Relaxed structures: Al2In2BiAs2Sb

A uniaxial stress strained Al2In2BiAs2Sb along [010]. Positive strain is tensile. Indices refer to the conventional cell of the ordered crystal (Pmm2). The atoms and the rest of the lattice relaxed, so that the only stress is the imposed one.

Al2In2BiAs2Sb (Pmm2), -1% uniaxial strain along [010], relaxed in PBE (VASP):
{"group": "Pmm2", "cell": {"a": 4.451, "b": 8.66, "c": 6.29}, "sites": [["Al", "1c", 0.5, 0, 0.4869], ["Al", "1d", 0.5, 0.5, 0.4743], ["As", "2h", 0.5, 0.2471, 0.2678], ["Bi", "1b", 0, 0.5, 0.7285], ["In", "2g", 0, 0.2451, 0.0236], ["Sb", "1a", 0, 0, 0.7276]]}

Al2In2BiAs2Sb (Pmm2), -2% uniaxial strain along [010], relaxed in PBE (VASP):
{"group": "Pmm2", "cell": {"a": 4.453, "b": 8.573, "c": 6.319}, "sites": [["Al", "1c", 0.5, 0, 0.4877], ["Al", "1d", 0.5, 0.5, 0.475], ["As", "2h", 0.5, 0.2471, 0.267], ["Bi", "1b", 0, 0.5, 0.7277], ["In", "2g", 0, 0.2451, 0.0244], ["Sb", "1a", 0, 0, 0.7269]]}

Al2In2BiAs2Sb (Pmm2), -3% uniaxial strain along [010], relaxed in PBE (VASP):
{"group": "Pmm2", "cell": {"a": 4.455, "b": 8.485, "c": 6.348}, "sites": [["Al", "1c", 0.5, 0, 0.4885], ["Al", "1d", 0.5, 0.5, 0.4757], ["As", "2h", 0.5, 0.247, 0.2662], ["Bi", "1b", 0, 0.5, 0.7269], ["In", "2g", 0, 0.2451, 0.0251], ["Sb", "1a", 0, 0, 0.7262]]}

Al2In2BiAs2Sb (Pmm2), -3% uniaxial strain along [010], other dimensions held, relaxed in PBE (VASP):
{"group": "Pmm2", "cell": {"a": 4.443, "b": 8.485, "c": 6.259}, "sites": [["Al", "1c", 0.5, 0, 0.4882], ["Al", "1d", 0.5, 0.5, 0.4754], ["As", "2h", 0.5, 0.247, 0.2665], ["Bi", "1b", 0, 0.5, 0.7268], ["In", "2g", 0, 0.2451, 0.0254], ["Sb", "1a", 0, 0, 0.726]]}
